Orthorhombic Ag2Ga2TeSe3 from first principles

This crystal was modelled from AgInTe2 (P-4m2) by replacing 75% of the Te by Se in an ordered pattern, then replacing In by Ga.

How was it computed?
The geometry is from PBEsol (our DFT code, 420 eV cutoff) under symmetry constraints. Values from the machine-learned potential MACE-MPA-0, r2SCAN (our DFT code) and PBE (VASP) follow a separate relaxation.

Computing times, on virtual CPUs of a shared Intel Xeon (Granite Rapids) server
Method | k-points | One run
PBEsol (our DFT code) | 5×5×5 | 1.9 min on 1 CPU
PBE (VASP) | 5×5×5 | not given
r2SCAN (our DFT code) | 5×5×5 | 2.1 min on 1 CPU
MACE-MPA-0 | n/a | under 1 s on 1 CPU
One run is the wall time to compute the 8-atom cell from scratch, at fixed geometry with those k-points, plus any analysis of its bands, orbitals and charges, which differs between methods.

Spin-orbit coupling is left out of the properties listed below, though the crystal holds Te.

Where are the atoms?
The crystal is orthorhombic, Fmm2 (No. 42), with a = 7.999 Å, b = 8.208 Å, c = 12.474 Å. Its sites are Ag 8d (0.269, 0, 0.2439); Ga 8c (0, 0.243, 0.0036); Se 8b (1/4, 1/4, 0.1182), 4a (0, 0, 0.8910); Te 4a (0, 0, 0.3776). Ga has 3 Se at 2.44 to 2.46 and 1 Te at 2.63 Å; Ag has 3 Se at 2.59 to 2.60 and 1 Te at 2.73 Å.

What does the calculation predict?
Property | PBEsol | MACE-MPA-0 | r2SCAN | PBE
Band gap (eV) | 0.00 | n/a | 0.15 | 0.00
Formation energy (eV/atom) | −0.327 | −0.398 | n/a | −0.374
Volume per atom (Å³) | 25.59 | 27.13 | 26.19 | 27.14
Bulk modulus (GPa) | 56 | 42 | 54 | n/a
Shear modulus (GPa) | 17 | 13 | 17 | n/a
Debye temperature from elasticity (K) | 197 | 174 | 197 | n/a
Highest TO phonon at Γ (cm⁻¹) | 250 | 217 | 256 | n/a

It has no band gap in PBEsol.

What is known of its stability?
At 0 K, PBEsol finds no imaginary vibration at the zone centre.